Relaxed structures: Sn3SiO8

One point defect at a time was put into Sn3SiO8: O vacancy (next to 3 Sn); O vacancy (next to 1 Si); H interstitial. The perfect cell has 24 atoms. Its lattice was held, and the atoms relaxed.

A neutral H interstitial in Sn3SiO8 (Cmmm), 24-atom cell, relaxed in PBE (GPAW):
25
Lattice="6.5954 0 0 0 -6.6143 0 -3.2977 -3.3072 -6.2138" pbc="T T T"
Sn 3.171 -3.247 -4.708
Sn -0.051 -6.559 -4.645
O -0.152 -8.656 -4.508
O 3.333 -7.79 -4.523
O 3.14 -5.342 -4.545
O 0.063 -4.456 -4.535
O 1.384 -6.653 -3.166
Si 3.194 -6.578 -3.166
O -1.521 -6.336 -3.166
H 4.774 -4.57 -3.166
O 4.702 -3.558 -3.166
Si 0.078 -3.229 -3.166
O 1.832 -3.151 -3.166
O 3.14 -5.342 -1.787
O 0.063 -4.456 -1.798
O -0.152 -2.042 -1.824
O 3.333 -1.176 -1.81
Sn -0.051 -6.559 -1.687
Sn 3.171 -3.247 -1.625
Sn 3.218 -6.561 -0.059
O 5.243 -6.452 -0.101
O 4.492 -3.349 -0.064
Sn 6.516 -3.254 -0.06
O 1.194 -0.042 -0.054
O 1.945 -3.145 -0.018
